Relaxed structures: Sn

Biaxial strain was applied to pure Sn in the (001) plane. Positive strain is tensile. The atoms and the rest of the lattice relaxed, so that the only stress is the imposed one.

Sn (Fd-3m), -3% biaxial strain in the (001) plane, relaxed in PBEsol (our DFT code):
{"group": "I4_1/amd", "origin": 2, "cell": {"a": 4.486, "c": 6.748}, "sites": [["Sn", "4a", 0, 0.25, 0.875]]}

Sn (Fd-3m), -3% biaxial strain in the (001) plane, relaxed in PBE (VASP):
{"group": "I4_1/amd", "origin": 2, "cell": {"a": 4.565, "c": 6.856}, "sites": [["Sn", "4a", 0, 0.25, 0.875]]}

Sn (Fd-3m), -1.5% biaxial strain in the (001) plane, relaxed in PBEsol (our DFT code):
{"group": "I4_1/amd", "origin": 2, "cell": {"a": 4.556, "c": 6.645}, "sites": [["Sn", "4a", 0, 0.25, 0.875]]}

Sn (Fd-3m), -1.5% biaxial strain in the (001) plane, relaxed in PBE (VASP):
{"group": "I4_1/amd", "origin": 2, "cell": {"a": 4.636, "c": 6.757}, "sites": [["Sn", "4a", 0, 0.25, 0.875]]}

Sn (Fd-3m), +1.5% biaxial strain in the (001) plane, relaxed in PBEsol (our DFT code):
{"group": "I4_1/amd", "origin": 2, "cell": {"a": 4.694, "c": 6.438}, "sites": [["Sn", "4a", 0, 0.25, 0.875]]}

Sn (Fd-3m), +3% biaxial strain in the (001) plane, relaxed in PBEsol (our DFT code):
{"group": "I4_1/amd", "origin": 2, "cell": {"a": 4.764, "c": 6.335}, "sites": [["Sn", "4a", 0, 0.25, 0.875]]}

Sn (Fd-3m), +3% biaxial strain in the (001) plane, other dimensions held, relaxed in PBEsol (our DFT code):
{"group": "I4_1/amd", "origin": 2, "cell": {"a": 4.764, "c": 6.541}, "sites": [["Sn", "4a", 0, 0.25, 0.875]]}

Sn (Fd-3m), +3% biaxial strain in the (001) plane, other dimensions held, relaxed in PBE (VASP):
{"group": "I4_1/amd", "origin": 2, "cell": {"a": 4.848, "c": 6.656}, "sites": [["Sn", "4a", 0, 0.25, 0.875]]}
